Crystal record: TaSn2Pt2Se10 (P-3m1)

The starting structure is that of PtSe2 (P-3m1), with 2/5 of the Pt replaced by Sn and 1/5 of the Pt replaced by Ta in one ordered arrangement.

How was it computed?
We optimised the atoms and lattice with plane-wave r2SCAN+D3(BJ) in our DFT code, keeping the symmetry. For comparison we relaxed it with the hybrid HSE06+D3(BJ) (our DFT code).

Computing times, on virtual CPUs of a shared AMD EPYC server
Method | k-points | One run
r2SCAN+D3(BJ) (our DFT code) | 10×10×1 | 94 s on 1 CPU
r2SCAN (VASP) | 10×10×1 | not given
HISS (our DFT code) | 10×10×1 | 1.9 min on 8 CPUs
HSE06+D3(BJ) (our DFT code) | 10×10×1 | 1.9 min on 8 CPUs
One run is the wall time to compute the 15-atom cell from scratch, at fixed geometry with those k-points, plus any analysis of its bands, orbitals and charges, which differs between methods.

HSE06+D3(BJ) (our DFT code): In tests on layered crystals, this functional made a layer's own lattice about 1% too small, and put the layers about 3% too close. HSE06+D3(BJ) tends to make a metal's bands too wide and its moments too large, so a GGA is often nearer to measurement. The density of states is a broadened average over interpolated bands, and can be 20% or more from the value at the Fermi level itself. The k-mesh alone can make changes of about 3% in the density of states, so its trend here is hardly resolved.

Where are the atoms?
The crystal is trigonal (P-3m1). Its primitive cell in POSCAR format:
TaSn2Pt2Se10
1.0
3.7185 0 0
-1.8592 3.2203 0
0 0 29.3659
Se Sn Ta Pt
10 2 1 2
Direct
0.6667 0.3333 0.0452
0.3333 0.6667 0.9548
0.6667 0.3333 0.2353
0.3333 0.6667 0.1339
0.6667 0.3333 0.4479
0.3333 0.6667 0.345
0.6667 0.3333 0.655
0.3333 0.6667 0.5521
0.6667 0.3333 0.8661
0.3333 0.6667 0.7647
0 0 0.2902
0 0 0.7098
0 0 0.5
0 0 0.9107
0 0 0.0893

What does the calculation predict?
Formation energy (eV/atom): r2SCAN+D3(BJ) gives −0.511, HSE06+D3(BJ) gives −0.511
Volume per atom (Å³): r2SCAN+D3(BJ) gives 23.44, HSE06+D3(BJ) gives 21.73
Bulk modulus (GPa): r2SCAN+D3(BJ) gives 40
Density of states within 0.4 eV of E_F (states/eV per atom): r2SCAN+D3(BJ) gives 0.20, HSE06+D3(BJ) gives 0.15

It has no band gap in r2SCAN+D3(BJ), and the states at the Fermi level are mainly Ta d and Se p. It has none in HISS or HSE06+D3(BJ) either. BEEF-vdW in the program VASP disagrees on the volume per atom, giving 26.34 Å³. rVV10 in our DFT code disagrees on the formation energy, giving −0.379 eV/atom.

What is known of its stability?
At 0 K, rVV10 in our DFT code finds no imaginary vibration at the zone centre.